Crystal record: V2Ti2CN3 (Pmm2)

This crystal was built from Hf2Ti2CN3 (Pmm2; itself made from HfN by substitution) by replacing Hf by V.

How was it computed?
Structure relaxed by PBE in the program GPAW. Relaxed separately: the machine-learned potential PET-MAD-S 1.6.

Computing times, on virtual CPUs of a shared server
Method | k-points | One run
PBE (GPAW) | 13×9×6 | 3.3 min on 8 CPUs
rSCAN (VASP) | 13×9×6 | not given
PET-MAD-S 1.6 | n/a | under 1 s on 1 CPU
One run is the wall time to compute the 8-atom cell from scratch, at fixed geometry with those k-points, plus any analysis of its bands, orbitals and charges, which differs between methods.

The density of states is a broadened average over interpolated bands, and can be 20% or more from the value at the Fermi level itself. The formation energy's elemental references include diamond-cubic C.

What does the calculation predict?
Formation energy (eV/atom): PBE gives −1.184, PET-MAD-S 1.6 gives −1.432
Volume per atom (Å³): PBE gives 9.30, PET-MAD-S 1.6 gives 9.21
Density of states at E_F (states/eV per atom): PBE gives 0.55

It has no band gap in PBE, and the states at the Fermi level are mainly V d and Ti d.

What is known of its stability?
At 0 K, PET-MAD-S 1.6 finds it unstable, with imaginary vibration at the zone centre (down to 119i cm⁻¹).

Where are the atoms?
The crystal is orthorhombic, Pmm2 (No. 25), with a = 2.978 Å, b = 4.190 Å, c = 5.960 Å. Its sites are C 1b (0, 1/2, 0.504); N 1b (0, 1/2, 0.999), 1c (1/2, 0, 0.750), 1c (1/2, 0, 0.250); Ti 1a (0, 0, 0.993), 1d (1/2, 1/2, 0.257); V 1d (1/2, 1/2, 0.739), 1a (0, 0, 0.508).